Trigonal Cd6SSe4Te from first principles

The starting structure is that of CdSe (P6_3mc), with 1/6 of the Se replaced by S and 1/6 of the Se replaced by Te in one ordered arrangement.

Structure relaxed by PBE in our DFT code. Also run on that structure: the hybrid HSE03 (our DFT code) and r2SCAN (GPAW). Relaxed separately: the machine-learned potential MACE-MPA-0.

Computing times, on virtual CPUs of a shared Intel Xeon (Granite Rapids) server
Method | k-points | One run
PBE (our DFT code) | 7×7×1 | 2.4 min on 1 CPU
r2SCAN (GPAW) | 7×7×1 | not given
HSE03 (our DFT code) | 4×4×1 | 4.7 min on 2 CPUs
MACE-MPA-0 | n/a | under 1 s on 1 CPU
One run is the wall time to compute the 12-atom cell from scratch, at fixed geometry with those k-points, plus any analysis of its bands, orbitals and charges, which differs between methods.

Spin-orbit coupling is left out of the properties listed below, though the crystal holds Te. The formation energy's elemental references include the S8 molecule.

Property | Method and value
Band gap (eV) | PBE gives 0.00, HSE03 gives 0.60, r2SCAN gives 0.36
Formation energy (eV/atom) | PBE gives −0.589, MACE-MPA-0 gives −0.601
Volume per atom (Å³) | PBE gives 30.14, MACE-MPA-0 gives 30.66
Bulk modulus (GPa) | PBE gives 43, MACE-MPA-0 gives 39
Highest TO phonon at Γ (cm⁻¹) | PBE gives 259, MACE-MPA-0 gives 247

It has no band gap in PBE. The force field Stillinger-Weber disagrees on the highest TO phonon at Γ, giving 353 cm⁻¹.

At 0 K, PBE finds no imaginary vibration at the zone centre.

The crystal is trigonal (P3m1). Its primitive cell in POSCAR format:
Cd6SSe4Te
1.0
2.1996 3.8098 0
-4.3992 0 0
0 0 21.5787
S Se Cd Te
1 4 6 1
Direct
0.6667 0.3333 0.1266
0.3333 0.6667 0.2842
0.6667 0.3333 0.4494
0.3333 0.6667 0.9665
0.6667 0.3333 0.8011
0.3333 0.6667 0.1594
0.6667 0.3333 0.3246
0.3333 0.6667 0.4902
0.6667 0.3333 0.6773
0.3333 0.6667 0.842
0.6667 0.3333 0.0074
0.3333 0.6667 0.623